Relaxed structures: Pb4SSeTe2

In Pb4SSeTe2, every Pb atom was replaced by Zn, Cd or Sn. Each began in the structure of Pb4SSeTe2, and the atoms and the lattice relaxed within its symmetry.

Pb4SSeTe2 (Pmm2), relaxed in LDA (VASP):
{"group": "Pmm2", "cell": {"a": 4.353, "b": 6.213, "c": 8.733}, "sites": [["Pb", "1a", 0, 0, 0.5094], ["Pb", "1a", 0, 0, 0.9831], ["Pb", "1d", 0.5, 0.5, 0.2761], ["Pb", "1d", 0.5, 0.5, 0.7333], ["S", "1b", 0, 0.5, 0.5033], ["Se", "1c", 0.5, 0, 0.7454], ["Te", "1b", 0, 0.5, 0.0018], ["Te", "1c", 0.5, 0, 0.2476]]}

Pb4SSeTe2 (Pmm2), relaxed in MS-B86bl (VASP):
{"group": "Pmm2", "cell": {"a": 4.44, "b": 6.343, "c": 8.935}, "sites": [["Pb", "1a", 0, 0, 0.5094], ["Pb", "1a", 0, 0, 0.9861], ["Pb", "1d", 0.5, 0.5, 0.2787], ["Pb", "1d", 0.5, 0.5, 0.7392], ["S", "1b", 0, 0.5, 0.4986], ["Se", "1c", 0.5, 0, 0.7436], ["Te", "1b", 0, 0.5, 0.9978], ["Te", "1c", 0.5, 0, 0.2465]]}

Pb4SSeTe2 (Pmm2), relaxed in r2SCAN+SOC (our DFT code):
{"group": "Pmm2", "cell": {"a": 4.422, "b": 6.336, "c": 9.04}, "sites": [["Pb", "1a", 0, 0, 0.5175], ["Pb", "1a", 0, 0, 0.9942], ["Pb", "1d", 0.5, 0.5, 0.2893], ["Pb", "1d", 0.5, 0.5, 0.745], ["S", "1b", 0, 0.5, 0.4902], ["Se", "1c", 0.5, 0, 0.7353], ["Te", "1b", 0, 0.5, 0.9882], ["Te", "1c", 0.5, 0, 0.2404]]}

Pb4SSeTe2 (Pmm2), relaxed in LC-ωPBE (VASP):
{"group": "Pmm2", "cell": {"a": 4.377, "b": 6.278, "c": 8.896}, "sites": [["Pb", "1a", 0, 0, 0.5124], ["Pb", "1a", 0, 0, 0.9887], ["Pb", "1d", 0.5, 0.5, 0.2856], ["Pb", "1d", 0.5, 0.5, 0.7441], ["S", "1b", 0, 0.5, 0.4921], ["Se", "1c", 0.5, 0, 0.7411], ["Te", "1b", 0, 0.5, 0.9917], ["Te", "1c", 0.5, 0, 0.2443]]}

Pb4SSeTe2 (Pmm2), relaxed in vdW-DF-C09 (SIESTA):
{"group": "Pmm2", "cell": {"a": 4.418, "b": 6.303, "c": 8.873}, "sites": [["Pb", "1a", 0, 0, 0.5082], ["Pb", "1a", 0, 0, 0.9834], ["Pb", "1d", 0.5, 0.5, 0.2761], ["Pb", "1d", 0.5, 0.5, 0.7345], ["S", "1b", 0, 0.5, 0.5034], ["Se", "1c", 0.5, 0, 0.7452], ["Te", "1b", 0, 0.5, 0.0023], ["Te", "1c", 0.5, 0, 0.2468]]}

Zn4SSeTe2 (Pmm2), unstable to distortion according to a learned potential, relaxed in r2SCAN (our DFT code):
{"group": "Pmm2", "cell": {"a": 3.818, "b": 5.461, "c": 7.913}, "sites": [["S", "1b", 0, 0.5, 0.5087], ["Se", "1c", 0.5, 0, 0.7288], ["Te", "1b", 0, 0.5, 0.9907], ["Te", "1c", 0.5, 0, 0.248], ["Zn", "1a", 0, 0, 0.5104], ["Zn", "1a", 0, 0, 0.9694], ["Zn", "1d", 0.5, 0.5, 0.3108], ["Zn", "1d", 0.5, 0.5, 0.7331]]}

Zn4SSeTe2 (Pmm2), unstable to distortion according to a learned potential, relaxed in PBEsol (our DFT code):
{"group": "Pmm2", "cell": {"a": 3.731, "b": 5.468, "c": 7.796}, "sites": [["S", "1b", 0, 0.5, 0.5114], ["Se", "1c", 0.5, 0, 0.7348], ["Te", "1b", 0, 0.5, 0.9993], ["Te", "1c", 0.5, 0, 0.2505], ["Zn", "1a", 0, 0, 0.5125], ["Zn", "1a", 0, 0, 0.9716], ["Zn", "1d", 0.5, 0.5, 0.2965], ["Zn", "1d", 0.5, 0.5, 0.7234]]}

Zn4SSeTe2 (Pmm2), unstable to distortion according to a learned potential, relaxed in vdW-DF-C09 (SIESTA):
{"group": "Pmm2", "cell": {"a": 3.789, "b": 5.486, "c": 7.879}, "sites": [["S", "1b", 0, 0.5, 0.5127], ["Se", "1c", 0.5, 0, 0.7333], ["Te", "1b", 0, 0.5, 0.0008], ["Te", "1c", 0.5, 0, 0.2486], ["Zn", "1a", 0, 0, 0.5093], ["Zn", "1a", 0, 0, 0.9691], ["Zn", "1d", 0.5, 0.5, 0.2996], ["Zn", "1d", 0.5, 0.5, 0.7267]]}

Cd4SSeTe2 (Pmm2), unstable to distortion according to a learned potential, relaxed in r2SCAN (our DFT code):
{"group": "Pmm2", "cell": {"a": 4.082, "b": 5.861, "c": 8.32}, "sites": [["Cd", "1a", 0, 0, 0.5108], ["Cd", "1a", 0, 0, 0.9772], ["Cd", "1d", 0.5, 0.5, 0.2855], ["Cd", "1d", 0.5, 0.5, 0.729], ["S", "1b", 0, 0.5, 0.5096], ["Se", "1c", 0.5, 0, 0.7376], ["Te", "1b", 0, 0.5, 0.9982], ["Te", "1c", 0.5, 0, 0.2521]]}

Cd4SSeTe2 (Pmm2), unstable to distortion according to a learned potential, relaxed in PBEsol (our DFT code):
{"group": "Pmm2", "cell": {"a": 4.005, "b": 5.796, "c": 8.264}, "sites": [["Cd", "1a", 0, 0, 0.5096], ["Cd", "1a", 0, 0, 0.9753], ["Cd", "1d", 0.5, 0.5, 0.2873], ["Cd", "1d", 0.5, 0.5, 0.7292], ["S", "1b", 0, 0.5, 0.5109], ["Se", "1c", 0.5, 0, 0.7368], ["Te", "1b", 0, 0.5, 0.0012], ["Te", "1c", 0.5, 0, 0.2497]]}

Cd4SSeTe2 (Pmm2), unstable to distortion according to a learned potential, relaxed in HSE06 (our DFT code):
{"group": "Pmm2", "cell": {"a": 4.09, "b": 5.849, "c": 8.306}, "sites": [["Cd", "1a", 0, 0, 0.5095], ["Cd", "1a", 0, 0, 0.9764], ["Cd", "1d", 0.5, 0.5, 0.2868], ["Cd", "1d", 0.5, 0.5, 0.731], ["S", "1b", 0, 0.5, 0.5097], ["Se", "1c", 0.5, 0, 0.7368], ["Te", "1b", 0, 0.5, 0.9986], ["Te", "1c", 0.5, 0, 0.2512]]}

Cd4SSeTe2 (Pmm2), unstable to distortion according to a learned potential, relaxed in vdW-DF-C09 (SIESTA):
{"group": "Pmm2", "cell": {"a": 4.035, "b": 5.82, "c": 8.289}, "sites": [["Cd", "1a", 0, 0, 0.5095], ["Cd", "1a", 0, 0, 0.9767], ["Cd", "1d", 0.5, 0.5, 0.287], ["Cd", "1d", 0.5, 0.5, 0.7289], ["S", "1b", 0, 0.5, 0.5104], ["Se", "1c", 0.5, 0, 0.7375], ["Te", "1b", 0, 0.5, 0.0008], ["Te", "1c", 0.5, 0, 0.2492]]}

Sn4SSeTe2 (Pmm2), unstable to distortion according to a learned potential, relaxed in r2SCAN (our DFT code):
{"group": "Pmm2", "cell": {"a": 4.306, "b": 6.202, "c": 8.878}, "sites": [["S", "1b", 0, 0.5, 0.4828], ["Se", "1c", 0.5, 0, 0.7337], ["Sn", "1a", 0, 0, 0.5203], ["Sn", "1a", 0, 0, 0.9994], ["Sn", "1d", 0.5, 0.5, 0.2899], ["Sn", "1d", 0.5, 0.5, 0.7477], ["Te", "1b", 0, 0.5, 0.9859], ["Te", "1c", 0.5, 0, 0.2401]]}

Sn4SSeTe2 (Pmm2), unstable to distortion according to a learned potential, relaxed in PBEsol (our DFT code):
{"group": "Pmm2", "cell": {"a": 4.282, "b": 6.109, "c": 8.576}, "sites": [["S", "1b", 0, 0.5, 0.4973], ["Se", "1c", 0.5, 0, 0.7459], ["Sn", "1a", 0, 0, 0.5106], ["Sn", "1a", 0, 0, 0.9845], ["Sn", "1d", 0.5, 0.5, 0.2802], ["Sn", "1d", 0.5, 0.5, 0.7361], ["Te", "1b", 0, 0.5, 0.9981], ["Te", "1c", 0.5, 0, 0.2473]]}

Sn4SSeTe2 (Pmm2), unstable to distortion according to a learned potential, relaxed in LDA (VASP):
{"group": "Pmm2", "cell": {"a": 4.256, "b": 6.066, "c": 8.504}, "sites": [["S", "1b", 0, 0.5, 0.4997], ["Se", "1c", 0.5, 0, 0.7471], ["Sn", "1a", 0, 0, 0.5108], ["Sn", "1a", 0, 0, 0.9839], ["Sn", "1d", 0.5, 0.5, 0.2774], ["Sn", "1d", 0.5, 0.5, 0.7329], ["Te", "1b", 0, 0.5, 0.9996], ["Te", "1c", 0.5, 0, 0.2486]]}

Sn4SSeTe2 (Pmm2), unstable to distortion according to a learned potential, relaxed in MS-B86bl (VASP):
{"group": "Pmm2", "cell": {"a": 4.335, "b": 6.181, "c": 8.715}, "sites": [["S", "1b", 0, 0.5, 0.4893], ["Se", "1c", 0.5, 0, 0.7409], ["Sn", "1a", 0, 0, 0.5117], ["Sn", "1a", 0, 0, 0.989], ["Sn", "1d", 0.5, 0.5, 0.2856], ["Sn", "1d", 0.5, 0.5, 0.7459], ["Te", "1b", 0, 0.5, 0.9941], ["Te", "1c", 0.5, 0, 0.2436]]}

Sn4SSeTe2 (Pmm2), unstable to distortion according to a learned potential, relaxed in r2SCAN+SOC (our DFT code):
{"group": "Pmm2", "cell": {"a": 4.302, "b": 6.202, "c": 8.894}, "sites": [["S", "1b", 0, 0.5, 0.4823], ["Se", "1c", 0.5, 0, 0.733], ["Sn", "1a", 0, 0, 0.0001], ["Sn", "1a", 0, 0, 0.521], ["Sn", "1d", 0.5, 0.5, 0.2906], ["Sn", "1d", 0.5, 0.5, 0.748], ["Te", "1b", 0, 0.5, 0.9854], ["Te", "1c", 0.5, 0, 0.2398]]}

Sn4SSeTe2 (Pmm2), unstable to distortion according to a learned potential, relaxed in HSE06 (our DFT code):
{"group": "Pmm2", "cell": {"a": 4.299, "b": 6.195, "c": 8.847}, "sites": [["S", "1b", 0, 0.5, 0.4838], ["Se", "1c", 0.5, 0, 0.7344], ["Sn", "1a", 0, 0, 0.5195], ["Sn", "1a", 0, 0, 0.9982], ["Sn", "1d", 0.5, 0.5, 0.2897], ["Sn", "1d", 0.5, 0.5, 0.7476], ["Te", "1b", 0, 0.5, 0.9871], ["Te", "1c", 0.5, 0, 0.2398]]}

Sn4SSeTe2 (Pmm2), unstable to distortion according to a learned potential, relaxed in vdW-DF-C09 (SIESTA):
{"group": "Pmm2", "cell": {"a": 4.331, "b": 6.172, "c": 8.672}, "sites": [["S", "1b", 0, 0.5, 0.4986], ["Se", "1c", 0.5, 0, 0.7468], ["Sn", "1a", 0, 0, 0.5101], ["Sn", "1a", 0, 0, 0.9855], ["Sn", "1d", 0.5, 0.5, 0.278], ["Sn", "1d", 0.5, 0.5, 0.7347], ["Te", "1b", 0, 0.5, 0.9985], ["Te", "1c", 0.5, 0, 0.2478]]}

Sn4SSeTe2 (Pmm2), held on the lattice of Pb4SSeTe2, relaxed in r2SCAN (our DFT code):
{"group": "Pmm2", "cell": {"a": 4.438, "b": 6.362, "c": 8.939}, "sites": [["S", "1b", 0, 0.5, 0.4785], ["Se", "1c", 0.5, 0, 0.728], ["Sn", "1a", 0, 0, 0.0053], ["Sn", "1a", 0, 0, 0.5244], ["Sn", "1d", 0.5, 0.5, 0.2945], ["Sn", "1d", 0.5, 0.5, 0.7509], ["Te", "1b", 0, 0.5, 0.9813], ["Te", "1c", 0.5, 0, 0.2372]]}

Sn4SSeTe2 (Pmm2), held on the lattice of Pb4SSeTe2, relaxed in PBEsol (our DFT code):
{"group": "Pmm2", "cell": {"a": 4.383, "b": 6.279, "c": 8.788}, "sites": [["S", "1b", 0, 0.5, 0.4867], ["Se", "1c", 0.5, 0, 0.7375], ["Sn", "1a", 0, 0, 0.5171], ["Sn", "1a", 0, 0, 0.9934], ["Sn", "1d", 0.5, 0.5, 0.2896], ["Sn", "1d", 0.5, 0.5, 0.7451], ["Te", "1b", 0, 0.5, 0.9885], ["Te", "1c", 0.5, 0, 0.2422]]}

Sn4SSeTe2 (Pmm2), held on the lattice of Pb4SSeTe2, relaxed in HSE06 (our DFT code):
{"group": "Pmm2", "cell": {"a": 4.427, "b": 6.352, "c": 8.929}, "sites": [["S", "1b", 0, 0.5, 0.4794], ["Se", "1c", 0.5, 0, 0.7286], ["Sn", "1a", 0, 0, 0.0043], ["Sn", "1a", 0, 0, 0.5236], ["Sn", "1d", 0.5, 0.5, 0.2941], ["Sn", "1d", 0.5, 0.5, 0.7508], ["Te", "1b", 0, 0.5, 0.9822], ["Te", "1c", 0.5, 0, 0.237]]}

Sn4SSeTe2 (Pmm2), held on the lattice of Pb4SSeTe2, relaxed in vdW-DF-C09 (SIESTA):
{"group": "Pmm2", "cell": {"a": 4.417, "b": 6.317, "c": 8.853}, "sites": [["S", "1b", 0, 0.5, 0.4905], ["Se", "1c", 0.5, 0, 0.7391], ["Sn", "1a", 0, 0, 0.5144], ["Sn", "1a", 0, 0, 0.992], ["Sn", "1d", 0.5, 0.5, 0.2866], ["Sn", "1d", 0.5, 0.5, 0.7427], ["Te", "1b", 0, 0.5, 0.9911], ["Te", "1c", 0.5, 0, 0.2436]]}
